Relaxed structures: ScIn2Al3N6

In ScIn2Al3N6, every In atom was replaced by Ga or Y. Each began in the structure of ScIn2Al3N6, and the atoms and the lattice relaxed within its symmetry.

ScIn2Al3N6 (P3m1), relaxed in r2SCAN (VASP):
{"group": "P3m1", "cell": {"a": 3.293, "c": 16.344}, "sites": [["Al", "1a", 0, 0, 0.0154], ["Al", "1b", "1/3", "2/3", 0.3176], ["Al", "1c", "2/3", "1/3", 0.1663], ["In", "1b", "1/3", "2/3", 0.848], ["In", "1c", "2/3", "1/3", 0.663], ["N", "1a", 0, 0, 0.3535], ["N", "1a", 0, 0, 0.9015], ["N", "1b", "1/3", "2/3", 0.202], ["N", "1b", "1/3", "2/3", 0.7169], ["N", "1c", "2/3", "1/3", 0.0507], ["N", "1c", "2/3", "1/3", 0.5309], ["Sc", "1a", 0, 0, 0.4841]]}

ScGa2Al3N6 (P3m1), relaxed in PBEsol (VASP):
{"group": "P3m1", "cell": {"a": 3.172, "c": 15.67}, "sites": [["Al", "1a", 0, 0, 0.0029], ["Al", "1b", "1/3", "2/3", 0.3222], ["Al", "1c", "2/3", "1/3", 0.1624], ["Ga", "1b", "1/3", "2/3", 0.8402], ["Ga", "1c", "2/3", "1/3", 0.6742], ["N", "1a", 0, 0, 0.3611], ["N", "1a", 0, 0, 0.8821], ["N", "1b", "1/3", "2/3", 0.2007], ["N", "1b", "1/3", "2/3", 0.7159], ["N", "1c", "2/3", "1/3", 0.041], ["N", "1c", "2/3", "1/3", 0.5503], ["Sc", "1a", 0, 0, 0.4972]]}

ScY2Al3N6 (P3m1), unstable to distortion according to a learned potential, relaxed in r2SCAN (VASP):
{"group": "P3m1", "cell": {"a": 3.335, "c": 16.837}, "sites": [["Al", "1a", 0, 0, 0.0222], ["Al", "1b", "1/3", "2/3", 0.3147], ["Al", "1c", "2/3", "1/3", 0.1686], ["N", "1a", 0, 0, 0.3488], ["N", "1a", 0, 0, 0.9108], ["N", "1b", "1/3", "2/3", 0.2023], ["N", "1b", "1/3", "2/3", 0.7173], ["N", "1c", "2/3", "1/3", 0.0562], ["N", "1c", "2/3", "1/3", 0.5217], ["Sc", "1a", 0, 0, 0.4757], ["Y", "1b", "1/3", "2/3", 0.8531], ["Y", "1c", "2/3", "1/3", 0.6585]]}

ScY2Al3N6 (P3m1), held on the lattice of ScIn2Al3N6, relaxed in PBEsol (VASP):
{"group": "P3m1", "cell": {"a": 3.29, "c": 16.298}, "sites": [["Al", "1a", 0, 0, 0.0231], ["Al", "1b", "1/3", "2/3", 0.3166], ["Al", "1c", "2/3", "1/3", 0.17], ["N", "1a", 0, 0, 0.3492], ["N", "1a", 0, 0, 0.9098], ["N", "1b", "1/3", "2/3", 0.2023], ["N", "1b", "1/3", "2/3", 0.7163], ["N", "1c", "2/3", "1/3", 0.0557], ["N", "1c", "2/3", "1/3", 0.5207], ["Sc", "1a", 0, 0, 0.4765], ["Y", "1b", "1/3", "2/3", 0.8521], ["Y", "1c", "2/3", "1/3", 0.6576]]}
